Relaxed structures from a DFT study of interstitial W in SrTiO3 (Pm-3m)

They can include metastable forms and reference structures, such as a clean host or a free molecule. Learned potentials proposed many of the starting structures, and made any amorphous part.

A periodic cell (O36Sr12Ti12W, charge +4), relaxed in r2SCAN:
61
Lattice="3.9067 7.8133 3.9067 3.9067 3.9067 -7.8133 -3.9067 7.8133 -3.9067" pbc="T T T"
O 1.833 11.709 -9.859
Ti 1.982 9.621 -9.634
Ti 1.965 13.802 -9.64
Sr -0.027 11.734 -7.88
Sr -0.01 7.79 -7.771
Sr 3.861 7.758 -7.792
O 1.969 9.782 -7.834
O 1.893 13.672 -7.822
Sr 3.889 15.672 -7.814
O 3.925 5.892 -5.954
Ti -2.024 9.896 -6.018
Ti 1.934 5.856 -5.876
O 1.955 7.811 -5.922
O 3.916 9.651 -5.92
Ti 1.929 9.825 -5.867
O 0.014 9.861 -5.896
O 2.099 11.729 -5.897
O 5.659 11.725 -5.938
Ti 1.929 13.674 -5.873
Ti 5.766 13.679 -5.915
O 3.876 13.842 -5.934
O 1.788 15.604 -5.853
O 3.88 17.469 -5.853
O -1.842 7.811 -5.786
O 0.008 13.498 -5.815
Sr 0.014 3.952 -3.964
Sr 7.051 11.716 -3.978
O 2.067 5.815 -3.909
W -1.967 7.805 -3.915
Sr 0.735 7.811 -3.862
Sr 3.969 7.843 -3.915
O -1.885 9.679 -3.921
O 5.769 9.684 -3.922
O 2.021 9.837 -3.92
Sr -0.018 11.662 -3.939
Sr 3.816 11.684 -3.92
O 1.987 13.66 -3.922
O 5.723 13.711 -3.939
Ti 1.909 13.536 -2.101
O -1.845 3.907 -1.998
O -0.009 5.962 -2.005
Ti 5.85 9.707 -1.973
O -1.861 11.709 -2.005
O -0.002 13.789 -1.979
O 1.83 3.894 -1.938
Ti 1.997 5.841 -1.927
O 2.128 7.799 -1.907
O -0.012 9.65 -1.949
Ti 1.998 9.764 -1.892
O 3.877 9.868 -1.925
O 1.837 11.722 -1.928
O 5.845 11.698 -1.919
O 3.875 13.628 -1.894
O 1.944 5.827 -0.023
Sr 0.002 7.808 -0.033
Sr 3.871 7.813 -0.004
O 5.826 9.731 -0.006
O 1.95 9.791 -0.004
O 1.884 13.745 -0.007
Ti 1.876 5.851 1.867
O 3.902 9.649 1.984

A periodic cell (O36Sr12Ti12W, charge +2), relaxed in r2SCAN:
61
Lattice="3.9067 7.8133 3.9067 3.9067 3.9067 -7.8133 -3.9067 7.8133 -3.9067" pbc="T T T"
O -0.006 9.894 -9.876
Ti 1.969 9.735 -9.72
O 2.104 11.716 -9.536
Sr 0.007 11.746 -7.873
O -1.859 9.702 -7.809
O 1.891 9.702 -7.805
O 1.935 13.764 -7.795
O 3.933 5.674 -5.976
Ti -1.929 9.85 -5.974
O 3.913 9.879 -6
Ti 1.985 5.858 -5.903
O 2.19 7.795 -5.889
O 5.747 7.83 -5.874
Ti 1.99 9.809 -5.942
O 1.885 11.732 -5.866
O 3.886 13.626 -5.886
Ti 1.963 13.686 -5.918
O 5.763 15.632 -5.877
O 2.032 15.651 -5.861
O 0.012 6.032 -5.843
O 0.034 9.633 -5.815
O -2.131 7.83 -5.653
Sr 0.772 7.837 -3.981
Sr 3.824 11.722 -3.982
Sr 7.034 11.683 -3.993
Sr 0.026 3.964 -3.939
O 2.076 5.82 -3.916
O -1.858 5.912 -3.917
Sr 4.007 7.819 -3.906
O 5.691 9.733 -3.926
O -1.907 9.794 -3.941
O 2.119 9.817 -3.898
Sr 0.027 11.686 -3.944
O 5.778 13.706 -3.941
O 1.969 13.764 -3.892
Sr 3.948 15.608 -3.934
W -1.982 7.854 -3.698
Ti 1.969 13.613 -2.058
O 0.005 2.056 -2.005
O 2.079 3.888 -1.995
O 0.04 5.782 -1.952
Ti 5.846 9.725 -1.969
O 0.034 9.853 -2.009
O 2.067 11.762 -1.977
Ti 2.004 5.848 -1.938
O 3.937 5.924 -1.93
O 1.974 7.82 -1.883
Ti -1.914 9.803 -1.915
Ti 2.014 9.785 -1.936
O 5.702 11.72 -1.937
O -0.005 13.598 -1.912
O 3.919 9.7 -1.824
Sr -0.008 3.873 -0.024
O 2.018 5.781 -0.037
Sr 0.074 7.84 -0.013
Sr 3.897 7.802 0.003
O 1.904 9.864 -0.029
Sr -0.007 11.752 -0.016
O 1.945 7.832 1.787
Ti 1.919 5.802 1.865
Ti 1.932 9.822 1.872

A periodic cell (O36Sr12Ti12W, charge +2, atomic moments summing to 1.8 μB), relaxed in r2SCAN:
61
Lattice="3.9067 7.8133 3.9067 3.9067 3.9067 -7.8133 -3.9067 7.8133 -3.9067" pbc="T T T"
O -0.015 9.869 -9.837
Ti 1.964 9.667 -9.715
Ti 1.985 13.766 -9.733
Sr 0.009 11.749 -7.878
Sr 0.027 7.787 -7.796
O -1.866 9.714 -7.811
O 1.901 9.784 -7.831
O 1.958 13.687 -7.822
Sr 3.898 15.674 -7.811
Ti -1.924 9.879 -5.951
O 3.919 9.874 -6.01
O 3.926 5.717 -5.933
Ti 1.982 5.86 -5.889
O 2.155 7.821 -5.911
Ti 1.994 9.819 -5.921
O 1.892 11.734 -5.857
O 3.892 13.622 -5.883
Ti 1.971 13.679 -5.895
O 2.03 15.631 -5.875
O 0.007 6.017 -5.82
O 5.755 7.827 -5.838
O 0.039 9.659 -5.812
O 5.756 15.633 -5.825
Sr 0.769 7.846 -3.951
Sr 0.044 11.691 -3.954
Sr 3.82 11.718 -3.968
Sr 0.04 3.964 -3.94
O -1.93 5.837 -3.902
O 2.076 5.85 -3.911
Sr 4.026 7.825 -3.889
W -1.941 7.856 -3.854
O 5.7 9.749 -3.921
O 2.135 9.8 -3.905
O -1.966 9.868 -3.947
Sr 7.078 11.682 -3.929
O 1.972 13.73 -3.895
O 5.777 13.689 -3.935
O -0.009 2.064 -2.015
O 2.084 3.911 -2.033
O 0.025 9.866 -2.019
O 2.072 11.742 -1.99
Ti 1.971 13.588 -2.032
O 0.03 5.762 -1.938
Ti 2.005 5.849 -1.929
O 3.943 5.927 -1.942
O -1.807 7.804 -1.938
O 1.964 7.82 -1.86
Ti 5.855 9.722 -1.944
Ti 2.017 9.79 -1.919
O 5.706 11.72 -1.927
O -0.008 13.595 -1.925
O 1.794 15.645 -1.857
O 3.915 9.691 -1.817
Sr -0.006 3.857 -0.007
O 2.02 5.759 -0.025
Sr 0.04 7.839 -0.03
Sr 3.912 7.799 0.002
O 1.884 9.883 -0.016
O 1.963 7.827 1.814
Ti 1.927 5.826 1.876
Ti 1.941 9.787 1.882

A periodic cell (O36Sr12Ti12W, atomic moments summing to 1.8 μB), relaxed in r2SCAN:
61
Lattice="3.9067 7.8133 3.9067 3.9067 3.9067 -7.8133 -3.9067 7.8133 -3.9067" pbc="T T T"
Ti 1.947 9.753 -9.765
Ti 1.955 13.681 -9.76
O 1.944 7.815 -9.727
O 1.99 11.715 -9.644
Sr 0.008 7.804 -7.8
Sr 3.881 7.782 -7.826
O 1.912 9.736 -7.821
O -1.91 9.799 -7.814
Sr -0.007 11.732 -7.835
O 1.908 13.726 -7.81
Sr 3.872 15.652 -7.82
O 3.899 5.776 -5.953
O 3.91 9.771 -5.979
Ti 1.954 5.861 -5.864
O 2.076 7.81 -5.904
Ti -1.946 9.783 -5.87
Ti 1.98 9.801 -5.929
O 1.995 11.721 -5.909
Ti 1.954 13.674 -5.864
O 3.88 13.729 -5.921
O 3.869 17.598 -5.903
O 0.009 5.946 -5.775
O 5.832 7.812 -5.836
O 0.039 9.751 -5.825
O 0.028 13.62 -5.807
O 1.913 15.627 -5.819
Sr 0.026 3.94 -3.902
O 2.095 5.84 -3.905
W -1.951 7.814 -3.911
Sr 0.75 7.843 -3.885
Sr 3.998 7.814 -3.891
O 5.709 9.716 -3.909
O 2.106 9.819 -3.911
O -1.938 9.89 -3.915
Sr 0.036 11.696 -3.908
Sr 3.817 11.721 -3.93
Sr 7.065 11.693 -3.936
O 2 13.622 -3.919
O 5.72 13.695 -3.916
O 1.919 15.633 -2.084
O 1.965 3.908 -2.001
O 0.032 5.86 -1.97
O 0.033 9.772 -1.975
O 1.983 11.723 -1.985
Ti 1.953 13.668 -1.969
Ti 1.989 5.813 -1.917
O 2.052 7.808 -1.859
Ti 5.835 9.734 -1.892
Ti 1.996 9.818 -1.913
O 5.739 11.725 -1.916
O -0.031 13.67 -1.939
O 3.904 9.764 -1.842
O 1.98 5.785 -0.009
Sr 0.028 7.829 -0.03
Sr 3.88 7.799 0.022
O 1.929 9.843 0.002
O 1.94 13.552 0
Ti 1.911 5.811 1.906
O 1.856 7.82 1.852
Ti 1.918 9.816 1.91
O 3.876 9.769 1.962

A periodic cell (O36Sr12Ti12W, charge +6), relaxed in r2SCAN:
61
Lattice="3.9067 7.8133 3.9067 3.9067 3.9067 -7.8133 -3.9067 7.8133 -3.9067" pbc="T T T"
O 1.623 11.649 -9.983
Ti 1.759 9.637 -9.545
O -0.08 9.69 -9.416
O 1.854 13.637 -7.894
Sr 3.887 7.832 -7.778
O 2.21 9.827 -7.83
Sr -0.007 11.736 -7.8
Sr 3.841 15.552 -7.832
Sr -0.032 7.786 -7.668
O 3.913 5.867 -6.082
O 0.037 9.774 -5.967
O 2.014 11.751 -5.959
O 3.924 13.716 -6.036
O 2.021 7.83 -5.919
Ti -1.989 9.829 -5.926
Ti 2.009 9.903 -5.866
Ti 2.064 13.705 -5.903
O 1.899 15.59 -5.886
Ti 2.126 5.923 -5.834
O 3.946 9.721 -5.777
Ti 5.875 13.708 -5.829
O 0.053 13.564 -5.655
O -0.384 6.313 -5.196
Sr -0.011 11.578 -3.984
Sr 3.933 11.663 -3.954
Sr 0.073 3.984 -3.884
O 2.159 5.886 -3.882
W -1.566 7.271 -3.941
Sr 4.111 7.871 -3.932
Sr 0.938 8.061 -3.85
O -1.558 9.222 -3.937
O 5.968 9.713 -3.917
O 2.061 10.015 -3.904
Sr 7.317 11.829 -3.912
O 2.224 13.628 -3.931
O 5.596 13.679 -3.862
O -0.42 6.282 -2.659
O -0.076 13.537 -2.357
Ti 1.739 13.522 -2.208
O -1.944 11.614 -2.128
O -1.898 3.94 -1.987
O 3.944 9.784 -1.986
Ti 5.84 9.767 -1.971
O 1.881 3.889 -1.884
Ti 2.189 5.886 -1.916
O 2.129 7.817 -1.871
O 0.058 9.699 -1.873
Ti -1.862 9.785 -1.932
O 5.772 11.747 -1.912
Ti 2.082 9.841 -1.812
O 2.046 11.768 -1.802
O 1.627 15.538 -1.806
O -0.024 1.987 -1.694
O 1.658 5.871 -0.093
Sr 0.076 7.862 -0.021
Sr 3.898 7.864 -0.002
O 2.11 9.799 0.045
O 1.127 13.763 -0.027
O 5.7 9.694 0.083
Ti 1.895 5.882 1.835
O 1.939 7.797 1.905

A periodic cell (O36Sr12Ti12W, charge +1, atomic moments summing to 0.9 μB), relaxed in r2SCAN:
61
Lattice="3.9067 7.8133 3.9067 3.9067 3.9067 -7.8133 -3.9067 7.8133 -3.9067" pbc="T T T"
O -0.017 9.891 -9.873
Sr 0.011 11.744 -7.859
Sr 0.023 7.799 -7.812
O -1.841 9.757 -7.821
O 1.869 9.768 -7.82
O 1.949 13.694 -7.819
Sr 3.886 15.654 -7.822
O 3.918 5.701 -5.952
O 3.911 9.88 -6.033
Ti 1.98 5.864 -5.879
O 2.156 7.815 -5.912
Ti -1.918 9.829 -5.893
Ti 1.999 9.808 -5.939
O 1.885 11.726 -5.857
O 3.891 13.614 -5.891
Ti 1.973 13.68 -5.894
O 2.037 15.64 -5.881
O 0.009 6.035 -5.803
O 5.748 7.824 -5.816
O 0.036 9.65 -5.784
O 5.754 15.627 -5.807
Sr 3.829 11.735 -3.967
Sr 0.046 3.948 -3.917
O 2.084 5.849 -3.918
W -1.934 7.833 -3.883
Sr 4.015 7.81 -3.886
Sr 0.771 7.854 -3.929
O 2.163 9.797 -3.903
O 5.673 9.754 -3.924
O -1.962 9.923 -3.935
Sr 0.056 11.704 -3.933
Sr 7.078 11.687 -3.941
O 1.979 13.699 -3.911
O 5.761 13.695 -3.922
O -0.009 2.058 -1.993
O 2.079 3.916 -2.048
Ti -1.946 5.819 -1.952
O 0.031 5.781 -1.951
Ti -1.926 9.804 -1.963
O 0.034 9.852 -2.029
O 2.076 11.732 -2.026
Ti 1.975 13.636 -1.992
O 1.802 15.64 -1.966
Ti 2.01 5.831 -1.923
O 3.943 5.931 -1.935
O -1.81 7.812 -1.888
Ti 5.853 9.734 -1.913
Ti 2.023 9.813 -1.923
O 5.692 11.731 -1.929
O -0.018 13.597 -1.908
O 1.971 7.818 -1.84
O 3.924 9.683 -1.796
Sr -0.015 3.884 -0.023
O 2.024 5.75 -0.023
Sr 0.051 7.849 -0.036
Sr 3.909 7.793 0.01
O 1.891 9.892 -0.008
O 1.979 13.555 -0.008
O 1.961 7.825 1.801
Ti 1.924 5.811 1.893
Ti 1.941 9.809 1.892

A periodic cell (O36Sr12Ti12W, charge +1, atomic moments summing to 2.8 μB), relaxed in r2SCAN:
61
Lattice="3.9067 7.8133 3.9067 3.9067 3.9067 -7.8133 -3.9067 7.8133 -3.9067" pbc="T T T"
O -0.014 9.906 -9.887
Sr 0.015 11.746 -7.859
Sr 0.018 7.798 -7.803
O 1.86 9.74 -7.818
O -1.836 9.799 -7.831
O 1.957 13.715 -7.815
Sr 3.898 15.657 -7.818
O 3.91 9.877 -6.03
O 3.917 5.699 -5.947
Ti 1.978 5.864 -5.878
O 2.148 7.81 -5.885
Ti -1.923 9.806 -5.898
Ti 1.996 9.805 -5.939
O 1.875 11.72 -5.876
O 3.89 13.608 -5.885
Ti 1.972 13.679 -5.882
O 2.048 15.645 -5.867
O 0.01 6.034 -5.805
O 5.754 7.824 -5.819
O 0.034 9.64 -5.768
O 5.752 15.63 -5.815
Sr 3.824 11.729 -3.968
Sr 0.046 3.946 -3.919
O 2.063 5.862 -3.917
W -1.937 7.825 -3.903
Sr 4.023 7.819 -3.88
Sr 0.694 7.854 -3.921
O 2.148 9.774 -3.908
O 5.687 9.776 -3.927
O -1.965 9.912 -3.929
Sr 0.048 11.706 -3.933
Sr 7.149 11.687 -3.935
O 1.971 13.662 -3.922
O 5.778 13.683 -3.923
O 1.827 15.641 -2.072
O -0.009 2.051 -1.99
O 2.08 3.915 -2.029
O 0.032 9.848 -2.036
O 2.074 11.729 -2.022
O 5.694 11.738 -1.955
Ti 1.971 13.662 -1.994
Ti -1.94 5.837 -1.944
O 0.028 5.78 -1.947
Ti 2.008 5.826 -1.925
O 3.941 5.94 -1.948
O 1.961 7.817 -1.867
Ti 5.859 9.74 -1.911
Ti -1.923 9.79 -1.946
Ti 2.022 9.819 -1.927
O -0.015 13.606 -1.899
O -1.818 7.813 -1.827
O 3.925 9.681 -1.804
Sr -0.012 3.883 -0.018
O 2.027 5.769 -0.019
Sr 0.059 7.848 -0.033
Sr 3.894 7.791 0.004
O 1.893 9.873 -0.01
O 1.985 13.551 -0.006
O 1.97 7.828 1.833
Ti 1.926 5.816 1.897
Ti 1.939 9.817 1.894

A periodic cell (O36Sr12Ti12W, charge +3, atomic moments summing to 0.9 μB), relaxed in r2SCAN:
61
Lattice="3.9067 7.8133 3.9067 3.9067 3.9067 -7.8133 -3.9067 7.8133 -3.9067" pbc="T T T"
O -0.005 9.879 -9.816
Ti 1.955 9.642 -9.674
Ti 1.965 13.812 -9.689
Sr 0.001 11.757 -7.872
Sr 0.024 7.791 -7.788
Sr 3.906 7.766 -7.811
O -1.886 9.716 -7.814
O 1.914 9.833 -7.839
O 1.947 13.644 -7.84
Sr 3.912 15.68 -7.801
Ti -1.93 9.906 -5.982
O 3.922 9.867 -5.992
O 3.934 5.722 -5.925
Ti 1.966 5.867 -5.878
O 2.141 7.827 -5.913
O 5.753 7.817 -5.856
Ti 1.994 9.824 -5.891
O 3.895 13.623 -5.899
Ti 1.966 13.68 -5.876
O 2.034 15.625 -5.896
O 0.001 6.016 -5.824
O 0.034 9.665 -5.837
O 1.899 11.737 -5.85
O 5.757 15.638 -5.836
Sr 3.839 11.706 -3.966
Sr 0.03 3.968 -3.939
O -1.938 5.848 -3.909
O 2.067 5.848 -3.905
W -1.945 7.821 -3.919
Sr 0.751 7.849 -3.936
Sr 4.001 7.842 -3.879
O 5.726 9.739 -3.928
O -1.933 9.793 -3.929
O 2.113 9.812 -3.906
Sr 0.025 11.679 -3.95
Sr 7.099 11.698 -3.907
O 1.982 13.719 -3.907
O 5.774 13.699 -3.933
O -1.747 7.819 -2.055
Ti 1.968 13.55 -2.062
O -0.002 2.075 -1.991
O 2.084 3.91 -2
Ti 5.846 9.723 -1.955
O 0.029 9.884 -1.985
O 2.087 11.733 -1.981
O 0.03 5.752 -1.938
Ti 1.994 5.862 -1.927
O 3.943 5.927 -1.942
Ti 1.999 9.782 -1.903
O 5.706 11.723 -1.926
O -0.002 13.573 -1.943
O 1.772 15.637 -1.878
O 1.961 7.819 -1.849
O 3.919 9.684 -1.845
O 2.016 5.767 -0.019
Sr 0.028 7.834 -0.028
Sr 3.906 7.807 -0.003
O 1.922 9.876 -0.005
O 1.972 7.824 1.823
Ti 1.936 5.858 1.87
Ti 1.939 9.778 1.894

A periodic cell (O36Sr12Ti12W, charge +5, atomic moments summing to 0.9 μB), relaxed in r2SCAN:
61
Lattice="3.9067 7.8133 3.9067 3.9067 3.9067 -7.8133 -3.9067 7.8133 -3.9067" pbc="T T T"
O 1.614 11.71 -9.962
Ti 1.79 9.647 -9.612
O -0.09 9.707 -9.461
O 1.826 13.645 -7.873
Sr 3.885 7.838 -7.783
O 2.174 9.835 -7.85
Sr 0.01 11.721 -7.814
Sr 3.85 15.575 -7.814
Sr -0.016 7.788 -7.681
O 3.903 5.879 -6.108
O 2.02 7.82 -5.956
O 0.017 9.783 -5.996
O 3.916 13.708 -6.041
Ti 2.126 5.901 -5.872
Ti -1.997 9.839 -5.939
Ti 1.998 9.882 -5.881
O 2.019 11.742 -5.944
Ti 2.069 13.694 -5.87
O 1.889 15.586 -5.87
O 3.937 9.721 -5.784
Ti 5.885 13.692 -5.832
O 0.053 13.535 -5.628
O -0.398 6.337 -5.25
Sr 3.921 11.646 -3.957
Sr 0.039 4.036 -3.896
O 2.195 5.849 -3.888
W -1.571 7.427 -3.937
Sr 0.997 7.946 -3.856
Sr 4.118 7.876 -3.928
O -1.574 9.365 -3.931
O 5.953 9.701 -3.92
O 2.027 9.978 -3.914
Sr 0.006 11.568 -3.949
Sr 7.339 11.748 -3.922
O 2.213 13.644 -3.906
O 5.585 13.644 -3.868
O -0.417 6.304 -2.592
O -0.072 13.554 -2.315
O -1.95 11.63 -2.096
Ti 1.78 13.537 -2.136
O 3.933 9.775 -2.012
Ti 5.841 9.764 -1.958
O -1.925 3.927 -1.947
O 1.853 3.901 -1.894
Ti 2.195 5.859 -1.909
O 2.15 7.798 -1.85
Ti -1.869 9.792 -1.903
O 2.041 11.746 -1.857
O 5.759 11.742 -1.92
O 0.05 9.692 -1.846
Ti 2.076 9.819 -1.824
O 1.614 15.603 -1.82
O -0.042 2 -1.687
O 1.666 5.856 -0.084
Sr 0.064 7.835 -0.03
Sr 3.907 7.846 0.006
O 2.121 9.812 0.042
O 1.272 13.693 -0.018
O 5.674 9.717 0.066
Ti 1.907 5.866 1.837
O 1.935 7.791 1.896

A periodic cell (O36Sr12Ti12W, charge +4), relaxed in r2SCAN:
61
Lattice="3.9067 7.8133 3.9067 3.9067 3.9067 -7.8133 -3.9067 7.8133 -3.9067" pbc="T T T"
O 0.006 9.871 -9.773
Sr 3.901 3.907 -7.786
Sr 0.946 7.866 -7.802
O 2.053 9.921 -7.775
Sr 0.047 11.606 -7.759
Sr 3.908 11.676 -7.798
O 2.073 13.669 -7.765
O 2.133 5.794 -7.74
Sr 3.912 15.579 -7.657
Ti 1.945 13.539 -5.927
Ti 2.172 5.839 -5.805
O 2.192 7.796 -5.774
O 5.667 7.786 -5.805
O -0.005 9.614 -5.813
Ti 5.844 9.721 -5.832
O 3.907 9.908 -5.795
O 1.823 11.718 -5.762
O 5.921 11.692 -5.796
O 3.936 5.64 -5.652
Ti 2.026 9.782 -5.75
Ti -1.95 9.867 -5.71
O 3.859 13.631 -5.674
O 2.012 15.586 -5.612
O 1.681 5.859 -3.954
O -1.784 5.902 -3.9
Sr 0.028 7.831 -3.946
Sr 3.933 7.846 -3.858
O -2.024 9.805 -3.867
O 1.984 9.783 -3.861
Sr -0.032 11.721 -3.874
Sr 3.954 11.788 -3.886
O 1.506 13.677 -3.924
Sr -0.009 3.842 -3.816
O 5.79 9.706 -3.815
O 2.013 17.357 -3.837
W 2.207 15.448 -3.701
O 3.492 14.21 -2.518
O 3.839 5.936 -2.158
Ti 1.947 5.871 -2.059
O -0.014 2.075 -2
O 2.042 3.883 -2.011
O -1.799 7.846 -1.985
O 1.793 7.803 -1.973
Ti 5.879 9.855 -1.99
O 0.002 9.951 -1.988
O 0.015 5.753 -1.867
Ti -1.853 5.948 -1.944
Ti -1.846 9.787 -1.899
Ti 1.99 9.752 -1.947
O 2.162 11.715 -1.912
O 5.668 11.711 -1.865
O 1.569 15.663 -1.916
O 3.887 9.621 -1.831
O -0.048 13.472 -1.755
Ti 1.849 13.507 -1.781
Sr 0.157 3.967 0.009
O 1.973 5.785 0.037
Sr 3.382 7.775 -0.037
O 1.814 9.719 0.031
O 1.963 11.734 1.84
Ti 2.007 9.746 1.949

A periodic cell (O36Sr12Ti12W, charge +4), relaxed in r2SCAN:
61
Lattice="3.9067 7.8133 3.9067 3.9067 3.9067 -7.8133 -3.9067 7.8133 -3.9067" pbc="T T T"
Ti 1.983 9.741 -9.701
O 0.056 9.791 -9.567
O 1.37 14.065 -8.156
Sr 0.03 7.806 -7.77
O 2.223 9.775 -7.824
Sr 0.019 11.823 -7.75
Sr 3.878 15.605 -7.718
O 3.906 5.811 -6.417
O 2.077 7.794 -6.111
O 3.847 13.629 -6.109
O 0.071 9.702 -6.004
Ti 1.84 5.699 -5.95
Ti 1.889 9.805 -5.858
O 2.022 11.69 -5.933
Ti 5.767 13.634 -5.855
Ti -1.93 9.723 -5.839
O 5.755 11.615 -5.827
O 5.819 15.573 -5.846
O 2.033 3.885 -5.744
Ti 5.939 9.764 -5.745
O 0.026 5.804 -5.572
O 0.04 13.614 -5.554
Ti 2.015 13.631 -5.594
O 2.085 15.579 -5.629
W 3.899 7.494 -5.451
O 3.904 9.424 -5.5
O 2.547 6.272 -4.233
O -1.671 9.698 -3.955
Sr 0.137 7.759 -3.871
O 1.829 9.76 -3.855
Sr 0.006 11.687 -3.852
O 5.554 13.551 -3.936
O 5.994 9.678 -3.824
Sr 3.9 11.548 -3.847
O 2.21 13.509 -3.822
Sr 3.955 7.854 -2.87
O 0.057 5.775 -2.195
O 1.995 3.895 -2.026
Ti -1.822 9.617 -2.041
O -0.029 13.63 -2.049
O 1.971 15.562 -1.978
O -1.894 7.789 -1.894
Ti 1.933 9.841 -1.866
O 3.919 9.922 -1.856
O 1.893 11.713 -1.856
O -0.001 1.852 -1.835
Ti 1.939 5.855 -1.757
O 1.85 7.787 -1.834
Ti 5.984 9.779 -1.804
Ti 1.985 13.655 -1.802
O -0.023 9.806 -1.709
Sr -0.001 3.863 -0.415
O 1.723 5.837 0.027
Sr 0.046 7.792 0.023
Sr 3.873 11.606 0.039
O 1.79 13.675 0.043
Sr 0.025 15.559 -0.008
O 2.046 9.7 0.059
O 5.81 9.742 0.059
Sr 3.909 7.843 0.242
O 1.811 3.892 1.701

A periodic cell (O36Sr12Ti12W, charge +3, atomic moments summing to 0.9 μB), relaxed in r2SCAN:
61
Lattice="3.9067 7.8133 3.9067 3.9067 3.9067 -7.8133 -3.9067 7.8133 -3.9067" pbc="T T T"
O 0.034 9.815 -9.814
Sr 0.921 7.871 -7.876
O 2.161 5.801 -7.784
O 2.041 9.908 -7.806
Sr 0.019 11.594 -7.81
O 2.111 13.703 -7.814
Sr 3.91 15.595 -7.727
Ti 1.887 13.571 -5.979
Ti 2.133 5.846 -5.856
Ti 5.82 9.721 -5.877
O 3.927 9.88 -5.853
O 2.167 7.803 -5.827
O 5.706 7.797 -5.825
O 0.047 9.688 -5.786
Ti -2.026 9.844 -5.774
Ti 1.982 9.796 -5.814
O 1.897 11.729 -5.847
O 3.915 5.683 -5.66
O -2.143 7.869 -5.657
O 3.911 13.666 -5.704
O 1.98 15.553 -5.599
O 1.655 5.865 -3.998
Sr 0.008 7.837 -3.993
O 1.572 13.561 -3.979
O -1.763 5.854 -3.909
Sr 3.9 7.851 -3.918
O 2.055 9.799 -3.894
O -2.071 9.881 -3.887
Sr -0.061 11.703 -3.949
Sr 7.776 11.707 -3.91
Sr 3.913 11.779 -3.924
O 5.786 9.676 -3.825
O 2.098 17.312 -3.832
W 2.247 15.348 -3.626
O 3.596 14.116 -2.51
O 3.856 5.903 -2.224
O 2.013 3.897 -2.059
Ti 1.905 5.868 -2.098
O 0 9.904 -2.075
Ti -1.896 5.939 -2.025
O 1.835 7.802 -2.024
O -1.839 7.851 -2.026
Ti -1.882 9.785 -1.965
Ti 1.95 9.785 -2.001
Ti 5.829 9.802 -1.998
O 0.02 5.8 -1.874
O 2.125 11.693 -1.914
O 5.713 11.691 -1.884
O 3.909 9.638 -1.815
O -0.051 13.533 -1.779
Ti 1.831 13.548 -1.846
Sr 3.386 7.798 -0.083
Sr 0.134 3.988 -0.028
O 1.999 5.79 -0.006
Sr -0.032 7.771 -0.033
O 1.788 9.7 -0.006
Sr 3.873 11.661 0.039
O 3.914 9.824 1.821
O 2.025 11.713 1.824
Ti 1.932 9.727 1.897
O 2.001 7.784 1.998

A periodic cell (O36Sr12Ti12W, charge +2, atomic moments summing to 1.9 μB), relaxed in r2SCAN:
61
Lattice="3.9067 7.8133 3.9067 3.9067 3.9067 -7.8133 -3.9067 7.8133 -3.9067" pbc="T T T"
Sr 3.897 3.919 -7.753
O 2.193 5.953 -7.845
Sr -0.005 7.932 -7.813
O 1.966 9.695 -7.817
O 2.159 13.706 -7.788
Sr 3.867 15.648 -7.779
Sr 0.814 11.686 -7.635
Ti 1.798 5.948 -5.954
O 3.883 17.655 -5.956
O 5.634 7.75 -5.868
O 2.092 7.843 -5.886
O 3.909 9.852 -5.925
O 5.733 15.659 -5.896
Ti 1.998 9.698 -5.754
Ti -2.001 9.757 -5.81
O 0.006 9.758 -5.757
Ti 5.829 9.754 -5.826
Ti 5.843 13.673 -5.791
O 1.996 15.644 -5.789
O 2.022 11.742 -5.671
Ti 2.001 13.735 -5.741
O 3.91 13.675 -5.62
O 3.637 5.412 -5.369
W 2.244 4.214 -4.242
O 2.073 2.183 -3.962
O -1.911 5.943 -3.94
O 1.711 6.133 -3.859
Sr 3.9 7.732 -3.898
Sr -0.065 7.844 -3.882
O 5.733 9.622 -3.932
O 2.051 9.678 -3.863
O -2.169 9.821 -3.927
Sr 3.835 11.682 -3.915
Sr 0.014 11.75 -3.926
O 1.747 13.731 -3.88
O 5.661 11.679 -2.279
O 1.992 3.978 -2.19
O 3.904 5.923 -2.058
O -0.049 9.88 -2.131
O 3.823 13.793 -2.12
O -1.86 7.838 -1.972
Ti 5.869 9.752 -2.028
O 1.946 11.75 -1.989
Ti 1.882 13.685 -1.952
O 1.856 15.707 -2.034
O -0.022 5.793 -1.884
Ti -1.921 5.863 -1.939
Ti 1.967 5.946 -1.909
Ti -1.85 9.795 -1.919
Ti 1.981 9.751 -1.928
O 1.841 7.848 -1.823
O 3.853 9.714 -1.801
O -0.059 13.612 -1.849
Sr -0.014 4.001 -0.03
O 2.019 5.794 0
Sr 3.872 7.837 0.035
O 1.738 9.806 0.008
Sr 3.393 11.683 0.049
Sr 0.12 7.815 0.074
O 3.888 9.867 1.768
O 1.979 7.814 1.972
